Relaxed structures: InGa2AlO6

A uniaxial stress strained InGa2AlO6 along [0001]. Positive strain is tensile. Indices refer to the conventional cell of the ordered crystal (R3). The atoms and the rest of the lattice relaxed, so that the only stress is the imposed one.

InGa2AlO6 (R3), -2% uniaxial strain along [0001], relaxed in PBE (Quantum ESPRESSO):
{"group": "R3", "cell": {"a": 5.141, "c": 13.47}, "sites": [["Al", "3a", 0, 0, 0.1509], ["Ga", "3a", 0, 0, 0.6422], ["Ga", "3a", 0, 0, 0.8548], ["In", "3a", 0, 0, 0.3684], ["O", "9b", 0.011, 0.7011, 0.2438], ["O", "9b", 0.0156, 0.3937, 0.4174]]}

InGa2AlO6 (R3), -1% uniaxial strain along [0001], relaxed in PBE (Quantum ESPRESSO):
{"group": "R3", "cell": {"a": 5.129, "c": 13.608}, "sites": [["Al", "3a", 0, 0, 0.1512], ["Ga", "3a", 0, 0, 0.6423], ["Ga", "3a", 0, 0, 0.8541], ["In", "3a", 0, 0, 0.3675], ["O", "9b", 0.0107, 0.7008, 0.2439], ["O", "9b", 0.0155, 0.3935, 0.4177]]}

InGa2AlO6 (R3), +1% uniaxial strain along [0001], relaxed in PBE (Quantum ESPRESSO):
{"group": "R3", "cell": {"a": 5.108, "c": 13.883}, "sites": [["Al", "3a", 0, 0, 0.8481], ["Ga", "3a", 0, 0, 0.1473], ["Ga", "3a", 0, 0, 0.3576], ["In", "3a", 0, 0, 0.6342], ["O", "9b", 0.0335, 0.6767, 0.4226], ["O", "9b", 0.0596, 0.3485, 0.915]]}

InGa2AlO6 (R3), +2% uniaxial strain along [0001], relaxed in PBE (Quantum ESPRESSO):
{"group": "R3", "cell": {"a": 5.099, "c": 14.02}, "sites": [["Al", "3a", 0, 0, 0.8478], ["Ga", "3a", 0, 0, 0.148], ["Ga", "3a", 0, 0, 0.3577], ["In", "3a", 0, 0, 0.6349], ["O", "9b", 0.0331, 0.6763, 0.4225], ["O", "9b", 0.0592, 0.3483, 0.9147]]}

InGa2AlO6 (R3), +2% uniaxial strain along [0001], other dimensions held, relaxed in PBE (Quantum ESPRESSO):
{"group": "R3", "cell": {"a": 5.119, "c": 14.02}, "sites": [["Al", "3a", 0, 0, 0.848], ["Ga", "3a", 0, 0, 0.1481], ["Ga", "3a", 0, 0, 0.358], ["In", "3a", 0, 0, 0.6349], ["O", "9b", 0.0332, 0.6763, 0.4225], ["O", "9b", 0.0589, 0.3485, 0.9145]]}
